Tetragonal Ir2ZnAl from first principles

The starting structure is a calculated one from the Open Quantum Materials Database.

Method
We optimised the atoms and lattice with plane-wave r2SCAN in our DFT code, keeping the symmetry. For comparison we relaxed it with the hybrid HSE06 (our DFT code).

Computing times, on virtual CPUs of a shared Intel Xeon server
Method | k-points | One run
r2SCAN (our DFT code) | 12×12×6 | 45 s on 1 CPU
r2SCAN-L (VASP) | 12×12×6 | not given
r2SCAN+SOC (our DFT code) | 12×12×6 | 98 s on 1 CPU
HSE06 (our DFT code) | 10×10×5 | 60 s on 2 CPUs
HISS+SOC (our DFT code) | 10×10×5 | 2.3 min on 8 CPUs
One run is the wall time to compute the 4-atom cell from scratch, at fixed geometry with those k-points, plus any analysis of its bands, orbitals and charges, which differs between methods.

The plasma energy is the unscreened one, from the bands' slopes on the Fermi surface, which was sampled on a fine grid of its own, and not on the k-mesh. It is not the plasmon's energy, which is shifted by transitions between bands. Among metals that have been measured, Drude fits to optical data mostly come within 10% of such values for simple and noble metals. They are up to about 40% lower for transition metals and their compounds, and lower still for strongly correlated ones. The mean over directions is a root mean square. Spin-orbit coupling can matter with Ir: in tests on metals with 5d elements, it lowered the plasma energy by 5% typically and 17% at most. The resistivity is only the part that phonons cause in a perfect, ordered crystal, by the Boltzmann equation with harmonic phonons and no thermal expansion. In tests, half of 74 compounds measured 1.1 to 2 times r2SCAN's value, or 1.2 to 2.1 times PBEsol's, in part from their defects. A quarter measured more, carbides often several times as much, and a few about a third less than was computed. Spin-orbit coupling is left out, and can matter with Ir: in tests with Ta, W, Re, Ir and Pt, leaving it out put the resistivity 4 to 36% low. The mean over directions is the inverse of the mean conductivity, and is near a polycrystal's value. HSE06 tends to make a metal's bands too wide and its moments too large, so a GGA is often nearer to measurement.

Structure
The crystal is tetragonal (P4/mmm). Its primitive cell in POSCAR format:
Ir2ZnAl
1.0
2.9895 0 0
0 2.9895 0
0 0 6.0137
Al Zn Ir
1 1 2
Direct
0.5 0.5 0.5
0.5 0.5 0
0 0 0.255
0 0 0.745

Properties
Property | r2SCAN | HSE06
Formation energy (eV/atom) | −0.678 | −0.773
Volume per atom (Å³) | 13.44 | 13.41
Resistivity from phonons at 300 K (mean over directions), in μΩ cm | 2.86 | n/a
Drude plasma energy (mean over directions), in eV | 6.87 | n/a

It has no band gap in r2SCAN, and the states at the Fermi level are mainly Ir d. It has none in HSE06 or HISS+SOC either.

Stability
At 0 K, r2SCAN finds no imaginary vibration in a supercell of 128 atoms.